Relaxed structures: Ga3NPAs

Hydrostatic pressure was applied to Ga3NPAs. The atoms and the lattice relaxed at each pressure.

Ga3NPAs (P3m1), relaxed in rev-vdW-DF2 (VASP):
{"group": "P3m1", "cell": {"a": 3.718, "c": 9.193}, "sites": [["As", "1a", 0, 0, 0.7653], ["Ga", "1a", 0, 0, 0.0342], ["Ga", "1b", "1/3", "2/3", 0.3043], ["Ga", "1c", "2/3", "1/3", 0.655], ["N", "1b", "1/3", "2/3", 0.0904], ["P", "1c", "2/3", "1/3", 0.4007]]}

Ga3NPAs (P3m1), at 5 GPa, relaxed in PBEsol (our DFT code):
{"group": "P3m1", "cell": {"a": 3.618, "c": 9.006}, "sites": [["As", "1a", 0, 0, 0.7677], ["Ga", "1a", 0, 0, 0.0348], ["Ga", "1b", "1/3", "2/3", 0.3028], ["Ga", "1c", "2/3", "1/3", 0.6551], ["N", "1b", "1/3", "2/3", 0.0878], ["P", "1c", "2/3", "1/3", 0.4016]]}

Ga3NPAs (P3m1), at 5 GPa, relaxed in rev-vdW-DF2 (VASP):
{"group": "P3m1", "cell": {"a": 3.646, "c": 9.063}, "sites": [["As", "1a", 0, 0, 0.7672], ["Ga", "1a", 0, 0, 0.0347], ["Ga", "1b", "1/3", "2/3", 0.3035], ["Ga", "1c", "2/3", "1/3", 0.6547], ["N", "1b", "1/3", "2/3", 0.0886], ["P", "1c", "2/3", "1/3", 0.4013]]}

Ga3NPAs (P3m1), at 5 GPa, relaxed in r2SCAN (our DFT code):
{"group": "P3m1", "cell": {"a": 3.635, "c": 8.984}, "sites": [["As", "1a", 0, 0, 0.7662], ["Ga", "1a", 0, 0, 0.033], ["Ga", "1b", "1/3", "2/3", 0.3041], ["Ga", "1c", "2/3", "1/3", 0.6567], ["N", "1b", "1/3", "2/3", 0.0884], ["P", "1c", "2/3", "1/3", 0.4016]]}

Ga3NPAs (P3m1), at 10 GPa, relaxed in PBEsol (our DFT code):
{"group": "P3m1", "cell": {"a": 3.562, "c": 8.914}, "sites": [["As", "1a", 0, 0, 0.7692], ["Ga", "1a", 0, 0, 0.0353], ["Ga", "1b", "1/3", "2/3", 0.3021], ["Ga", "1c", "2/3", "1/3", 0.6547], ["N", "1b", "1/3", "2/3", 0.0865], ["P", "1c", "2/3", "1/3", 0.4021]]}

Ga3NPAs (P3m1), at 10 GPa, relaxed in rev-vdW-DF2 (VASP):
{"group": "P3m1", "cell": {"a": 3.588, "c": 8.962}, "sites": [["As", "1a", 0, 0, 0.7687], ["Ga", "1a", 0, 0, 0.0352], ["Ga", "1b", "1/3", "2/3", 0.3028], ["Ga", "1c", "2/3", "1/3", 0.6543], ["N", "1b", "1/3", "2/3", 0.0872], ["P", "1c", "2/3", "1/3", 0.4018]]}

Ga3NPAs (P3m1), at 10 GPa, relaxed in r2SCAN (our DFT code):
{"group": "P3m1", "cell": {"a": 3.582, "c": 8.89}, "sites": [["As", "1a", 0, 0, 0.7675], ["Ga", "1a", 0, 0, 0.0334], ["Ga", "1b", "1/3", "2/3", 0.3035], ["Ga", "1c", "2/3", "1/3", 0.6564], ["N", "1b", "1/3", "2/3", 0.0872], ["P", "1c", "2/3", "1/3", 0.4021]]}

Ga3NPAs (P3m1), at 15 GPa, relaxed in PBEsol (our DFT code):
{"group": "P3m1", "cell": {"a": 3.515, "c": 8.838}, "sites": [["As", "1a", 0, 0, 0.7706], ["Ga", "1a", 0, 0, 0.0358], ["Ga", "1b", "1/3", "2/3", 0.3013], ["Ga", "1c", "2/3", "1/3", 0.6543], ["N", "1b", "1/3", "2/3", 0.0854], ["P", "1c", "2/3", "1/3", 0.4026]]}

Ga3NPAs (P3m1), at 15 GPa, relaxed in rev-vdW-DF2 (VASP):
{"group": "P3m1", "cell": {"a": 3.538, "c": 8.88}, "sites": [["As", "1a", 0, 0, 0.77], ["Ga", "1a", 0, 0, 0.0356], ["Ga", "1b", "1/3", "2/3", 0.3021], ["Ga", "1c", "2/3", "1/3", 0.654], ["N", "1b", "1/3", "2/3", 0.086], ["P", "1c", "2/3", "1/3", 0.4022]]}

Ga3NPAs (P3m1), at 15 GPa, relaxed in r2SCAN (our DFT code):
{"group": "P3m1", "cell": {"a": 3.536, "c": 8.81}, "sites": [["As", "1a", 0, 0, 0.7686], ["Ga", "1a", 0, 0, 0.0338], ["Ga", "1b", "1/3", "2/3", 0.3029], ["Ga", "1c", "2/3", "1/3", 0.6561], ["N", "1b", "1/3", "2/3", 0.0861], ["P", "1c", "2/3", "1/3", 0.4025]]}
